Relaxed structures: CaHF

In CaHF, every Ca atom was replaced by Mg, Sr or Hg. Each began in the structure of CaHF, and the atoms and the lattice relaxed within its symmetry.

CaHF (P4/nmm), relaxed in r2SCAN (VASP):
{"group": "P4/nmm", "origin": 2, "cell": {"a": 3.85, "c": 5.435}, "sites": [["Ca", "2c", 0.25, 0.25, 0.2483], ["F", "2a", 0.25, 0.75, 0], ["H", "2b", 0.25, 0.75, 0.5]]}

CaHF (P4/nmm), relaxed in PBEsol+D3 (GPAW):
{"group": "P4/nmm", "origin": 2, "cell": {"a": 3.806, "c": 5.354}, "sites": [["Ca", "2c", 0.25, 0.25, 0.2487], ["F", "2a", 0.25, 0.75, 0], ["H", "2b", 0.25, 0.75, 0.5]]}

CaHF (P4/nmm), relaxed in GAM (VASP):
{"group": "P4/nmm", "origin": 2, "cell": {"a": 3.9, "c": 5.495}, "sites": [["Ca", "2c", 0.25, 0.25, 0.2488], ["F", "2a", 0.25, 0.75, 0], ["H", "2b", 0.25, 0.75, 0.5]]}

MgHF (P4/nmm), unstable to distortion according to a learned potential, relaxed in r2SCAN (VASP):
{"group": "P4/nmm", "origin": 2, "cell": {"a": 3.437, "c": 4.781}, "sites": [["F", "2a", 0.25, 0.75, 0], ["H", "2b", 0.25, 0.75, 0.5], ["Mg", "2c", 0.25, 0.25, 0.2536]]}

MgHF (P4/nmm), unstable to distortion according to a learned potential, relaxed in PBEsol (VASP):
{"group": "P4/nmm", "origin": 2, "cell": {"a": 3.454, "c": 4.785}, "sites": [["F", "2a", 0.25, 0.75, 0], ["H", "2b", 0.25, 0.75, 0.5], ["Mg", "2c", 0.25, 0.25, 0.2541]]}

MgHF (P4/nmm), unstable to distortion according to a learned potential, relaxed in PBEsol+D3 (GPAW):
{"group": "P4/nmm", "origin": 2, "cell": {"a": 3.442, "c": 4.759}, "sites": [["F", "2a", 0.25, 0.75, 0], ["H", "2b", 0.25, 0.75, 0.5], ["Mg", "2c", 0.25, 0.25, 0.2553]]}

MgHF (P4/nmm), unstable to distortion according to a learned potential, relaxed in GAM (VASP):
{"group": "P4/nmm", "origin": 2, "cell": {"a": 3.502, "c": 4.863}, "sites": [["F", "2a", 0.25, 0.75, 0], ["H", "2b", 0.25, 0.75, 0.5], ["Mg", "2c", 0.25, 0.25, 0.2537]]}

SrHF (P4/nmm), relaxed in r2SCAN (VASP):
{"group": "P4/nmm", "origin": 2, "cell": {"a": 4.12, "c": 5.824}, "sites": [["F", "2a", 0.25, 0.75, 0], ["H", "2b", 0.25, 0.75, 0.5], ["Sr", "2c", 0.25, 0.25, 0.2458]]}

SrHF (P4/nmm), relaxed in PBEsol (VASP):
{"group": "P4/nmm", "origin": 2, "cell": {"a": 4.093, "c": 5.775}, "sites": [["F", "2a", 0.25, 0.75, 0], ["H", "2b", 0.25, 0.75, 0.5], ["Sr", "2c", 0.25, 0.25, 0.2461]]}

SrHF (P4/nmm), relaxed in PBEsol+D3 (GPAW):
{"group": "P4/nmm", "origin": 2, "cell": {"a": 4.068, "c": 5.738}, "sites": [["F", "2a", 0.25, 0.75, 0], ["H", "2b", 0.25, 0.75, 0.5], ["Sr", "2c", 0.25, 0.25, 0.2465]]}

SrHF (P4/nmm), relaxed in GAM (VASP):
{"group": "P4/nmm", "origin": 2, "cell": {"a": 4.173, "c": 5.887}, "sites": [["F", "2a", 0.25, 0.75, 0], ["H", "2b", 0.25, 0.75, 0.5], ["Sr", "2c", 0.25, 0.25, 0.2466]]}

HgHF (P4/nmm), unstable to distortion according to a learned potential, relaxed in PBEsol (VASP):
{"group": "P4/nmm", "origin": 2, "cell": {"a": 3.832, "c": 4.91}, "sites": [["F", "2a", 0.25, 0.75, 0], ["H", "2b", 0.25, 0.75, 0.5], ["Hg", "2c", 0.25, 0.25, 0.3089]]}

HgHF (P4/nmm), unstable to distortion according to a learned potential, relaxed in PBEsol+D3 (GPAW):
{"group": "P4/nmm", "origin": 2, "cell": {"a": 3.809, "c": 4.888}, "sites": [["F", "2a", 0.25, 0.75, 0], ["H", "2b", 0.25, 0.75, 0.5], ["Hg", "2c", 0.25, 0.25, 0.3051]]}

HgHF (P4/nmm), unstable to distortion according to a learned potential, relaxed in GAM (VASP):
{"group": "P4/nmm", "origin": 2, "cell": {"a": 3.947, "c": 5.297}, "sites": [["F", "2a", 0.25, 0.75, 0], ["H", "2b", 0.25, 0.75, 0.5], ["Hg", "2c", 0.25, 0.25, 0.2856]]}
